Relaxed structures: CaCo2Ge2

In CaCo2Ge2, every Co atom was replaced by Mn, Ni, Ru or Pd. Each began in the structure of CaCo2Ge2, and the atoms and the lattice relaxed within its symmetry.

CaCo2Ge2 (I4/mmm), relaxed in PBE (Quantum ESPRESSO):
{"group": "I4/mmm", "cell": {"a": 3.966, "c": 10.346}, "sites": [["Ca", "2a", 0, 0, 0], ["Co", "4d", 0, 0.5, 0.25], ["Ge", "4e", 0, 0, 0.3687]]}

CaNi2Ge2 (I4/mmm), relaxed in PBE (Quantum ESPRESSO):
{"group": "I4/mmm", "cell": {"a": 4.096, "c": 10.03}, "sites": [["Ca", "2a", 0, 0, 0], ["Ge", "4e", 0, 0, 0.3683], ["Ni", "4d", 0, 0.5, 0.25]]}

CaRu2Ge2 (I4/mmm), relaxed in PBE (Quantum ESPRESSO):
{"group": "I4/mmm", "cell": {"a": 4.284, "c": 10.036}, "sites": [["Ca", "2a", 0, 0, 0], ["Ge", "4e", 0, 0, 0.367], ["Ru", "4d", 0, 0.5, 0.25]]}

CaPd2Ge2 (I4/mmm), relaxed in PBE (Quantum ESPRESSO):
{"group": "I4/mmm", "cell": {"a": 4.361, "c": 10.129}, "sites": [["Ca", "2a", 0, 0, 0], ["Ge", "4e", 0, 0, 0.3751], ["Pd", "4d", 0, 0.5, 0.25]]}

CaPd2Ge2 (I4/mmm), held on the lattice of CaCo2Ge2, relaxed in PBE (Quantum ESPRESSO):
{"group": "I4/mmm", "cell": {"a": 3.967, "c": 10.345}, "sites": [["Ca", "2a", 0, 0, 0], ["Ge", "4e", 0, 0, 0.3874], ["Pd", "4d", 0, 0.5, 0.25]]}
